Relaxed structures: BaSn

Films of BaSn with (001) faces were cut to different thicknesses. Each has the bulk's composition, and bare surfaces. The in-plane lattice was held at the bulk's, and all atoms relaxed.

The (001) surface of BaSn (Cmcm), 7.1 Å film, relaxed in PBE (GPAW):
6
Lattice="6.9066 -0.0012 0 -2.0842 4.9455 0 0 0 17.7329" pbc="T T F"
Ba 1.544 0.651 6.438
Sn 5.049 2.128 6.602
Sn -0.148 2.85 8.866
Ba 3.199 4.26 8.866
Sn 5.049 2.128 11.131
Ba 1.544 0.651 11.295

The (001) surface of BaSn (Cmcm), 11.8 Å film, relaxed in PBE (GPAW):
10
Lattice="6.9066 -0.0012 0 -2.0842 4.9455 0 0 0 22.4657" pbc="T T F"
Ba 1.547 0.652 6.314
Sn 5.071 2.137 6.489
Sn -0.211 2.823 8.811
Ba 3.195 4.259 8.811
Ba 1.604 0.676 11.233
Sn 5.073 2.138 11.233
Sn -0.211 2.823 13.655
Ba 3.195 4.259 13.655
Sn 5.071 2.137 15.977
Ba 1.547 0.652 16.152
